MnCoCuAl (P4mm)

The starting structure is that of NiAl (Pm-3m), with Ni replaced by equal parts of Co and Cu and half of the Al replaced by Mn in one ordered arrangement.

How was it computed?
The geometry is from PBE (Quantum ESPRESSO, 45 Ry cutoff) under symmetry constraints. Values from the machine-learned potential SevenNet-l3i5 follow a separate relaxation.

Computing times, on virtual CPUs of a shared server
Method | k-points | One run
PBE (Quantum ESPRESSO) | 12×12×6 | 81 s on 6 CPUs
SevenNet-l3i5 | n/a | under 1 s on 1 CPU
One run is the wall time to compute the 4-atom cell from scratch, at fixed geometry with those k-points, plus any analysis of its bands, orbitals and charges, which differs between methods.

The density of states is a broadened average over interpolated bands, and can be 20% or more from the value at the Fermi level itself. The formation energy's elemental references include antiferromagnetic fcc Mn. Bulk MnCoCuAl was computed with parallel spins. At its relaxed geometry under PBE, one antiparallel start ends about 35 meV per magnetic atom lower, so the moment, gap and stability given are not the ground state's.

What does the calculation predict?
Property | PBE | SevenNet-l3i5
Formation energy (eV/atom) | −0.163 | −0.182
Spin moment per atom (μB) | 1.14 | n/a
Volume per atom (Å³) | 12.53 | 12.22
Bulk modulus (GPa) | n/a | 133
Density of states at E_F (states/eV per atom) | 0.46 | n/a
Shear modulus (GPa) | n/a | 56

It has no band gap in PBE, and the states at the Fermi level are mainly Co d and Mn d.

What is known of its stability?
At 0 K, PBE in the program VASP finds no imaginary vibration at the zone centre.

Where are the atoms?
The crystal is tetragonal (P4mm). Its primitive cell in JSON:
{"lattice_angstrom": [[2.9516, 0.0, 0.0], [0.0, 2.9516, 0.0], [0.0, 0.0, 5.7526]], "species": ["Al", "Mn", "Co", "Cu"], "fractional": [[0.5, 0.5, 0.7615], [0.5, 0.5, 0.2372], [0.0, 0.0, 0.0009], [0.0, 0.0, 0.5004]]}